Crystal record: Ga3Al3P2Sb4 (Cm)

The starting structure is that of AlSb (F-43m), with 1/3 of the Sb replaced by P and 1/2 of the Al replaced by Ga in one ordered arrangement.

How was it computed?
Structure relaxed by r2SCAN in the program VASP. Also run on that structure: the hybrid HSE06 (VASP). Relaxed separately: PBEsol (VASP).

Computing times, on virtual CPUs of a shared Intel Xeon server
Method | k-points | One run
r2SCAN (VASP) | 4×4×4 | 4.7 min on 2 CPUs
PBEsol (VASP) | 4×4×4 | 4.1 min on 1 CPU
mBJ (VASP) | 4×4×4 | 3.3 min on 2 CPUs
TASK (VASP) | 4×4×4 | 3.6 min on 2 CPUs
revM11 (VASP) | 2×2×2 | 3.6 min on 6 CPUs
HSE06 (VASP) | 3×3×3 | 5.7 min on 16 CPUs
One run is the wall time to compute the 12-atom cell from scratch, at fixed geometry with those k-points, plus any analysis of its bands, orbitals and charges, which differs between methods. Semilocal runs correct the energies, forces and stresses of HSE06 (VASP) for a coarse k-mesh, and a single run's time leaves them out.

Spin-orbit coupling is left out of the properties listed below, though the crystal holds Sb. The formation energy's elemental references include orthorhombic P. The HSE06 k-mesh is coarse, which can put its gap about 0.1 eV off.

Where are the atoms?
data_Ga3Al3P2Sb4
_symmetry_space_group_name_H-M 'Cm'
_symmetry_Int_Tables_number 8
_cell_length_a 7.257
_cell_length_b 12.56
_cell_length_c 7.262
_cell_angle_alpha 90
_cell_angle_beta 109.39
_cell_angle_gamma 90
loop_
_atom_site_label
_atom_site_fract_x
_atom_site_fract_y
_atom_site_fract_z
Al1 0.9814 0 0.0157
Al2 0.4913 0.3341 0.4721
P1 0.3736 0.3343 0.1235
Ga1 0.0149 0.3205 0.0139
Ga2 0.5035 0 0.5076
Sb1 0.375 0.1702 0.6261
Sb2 0.3762 0 0.1273
Sb3 0.8795 0 0.6283

What does the calculation predict?
Property | r2SCAN | HSE06 | PBEsol
Band gap (eV) | 0.40 | 0.72 | 0.04
Formation energy (eV/atom) | −0.310 | n/a | −0.183
Volume per atom (Å³) | 26.02 | n/a | 25.81
Harmonic-mean electron mass (m_e) | 0.101 | n/a | n/a

In r2SCAN the gap is direct; the valence edge is mainly Sb p. revM11 typically makes a semiconductor's gap 4.3 eV too wide. The hybrid revM11 in the program VASP disagrees on the band gap, giving 4.89 eV.

What is known of its stability?
At 0 K, the machine-learned potential PET-OMAD-S finds no imaginary vibration at the zone centre.